Computed properties of Co3Ag2Cu2 (C2/m)

The starting structure is that of Ag (Fm-3m), with 3/7 of the Ag replaced by Co and 2/7 of the Ag replaced by Cu in one ordered arrangement.

PBEsol: plane-wave DFT, gave the structure
HSE06: hybrid DFT, relaxed for itself
MACE-MPA-0: machine-learned potential, relaxed for itself

Computing times, on virtual CPUs of a shared AMD EPYC server
Method | k-points | One run
PBEsol | 14×14×5 | 1.9 min on 2 CPUs
HSE06 | 11×11×4 | 89 s on 16 CPUs
MACE-MPA-0 | n/a | under 1 s on 1 CPU
PBEsol+DMFT (w2dynamics) | 14×14×4 | not given
One run is the wall time to compute the 7-atom cell from scratch, at fixed geometry with those k-points, plus any analysis of its bands, orbitals and charges, which differs between methods. DMFT's k-points and times are for primitive cells, which can have fewer atoms, and one run covers its bands and all the iterations of its loop.

HSE06 tends to make a metal's bands too wide and its moments too large, so a GGA is often nearer to measurement. Bulk Co3Ag2Cu2 was computed with parallel spins. At its relaxed geometry under PBEsol, one antiparallel start ends within 15 meV per magnetic atom, so the true order is left open.

Formation energy (eV/atom): PBEsol gives 0.203, MACE-MPA-0 gives 0.204
Spin moment per atom (μB): PBEsol gives 0.68, HSE06 gives 0.88
Volume per atom (Å³): PBEsol gives 12.57, MACE-MPA-0 gives 13.46
Bulk modulus (GPa): MACE-MPA-0 gives 120

It has no band gap in PBEsol, and the states at the Fermi level are mainly Co d. It has none in HSE06 either. r2SCAN in a DFT program has no result, as it relaxes the parent to another structure. The hybrid HSE12s in a DFT program has no result, as it relaxes the crystal to another structure. Dynamical mean-field theory (PBEsol+DMFT in w2dynamics; U = 7.3 eV and J = 0.88 eV on Co d) describes the paramagnet at 600 K. Such results depend on U and J. The paramagnet is a Fermi liquid. It has a mass enhancement of 2.5 and unscreened d moments of up to 0.9 μB.

At 0 K, MACE-MPA-0 finds no imaginary vibration in a supercell of 56 atoms. In PBEsol it is unstable against its elements.

The crystal is monoclinic (C2/m). Its primitive cell in JSON:
{"lattice_angstrom": [[4.2666, -1.3142, 0.0651], [4.2666, 1.3142, 0.0651], [-0.6572, 0.0, 7.8344]], "species": ["Co", "Co", "Co", "Cu", "Cu", "Ag", "Ag"], "fractional": [[0.7931, 0.7931, 0.6152], [0.5, 0.5, 0.5], [0.2069, 0.2069, 0.3848], [0.9186, 0.9186, 0.2424], [0.0814, 0.0814, 0.7576], [0.6389, 0.6389, 0.0885], [0.3611, 0.3611, 0.9115]]}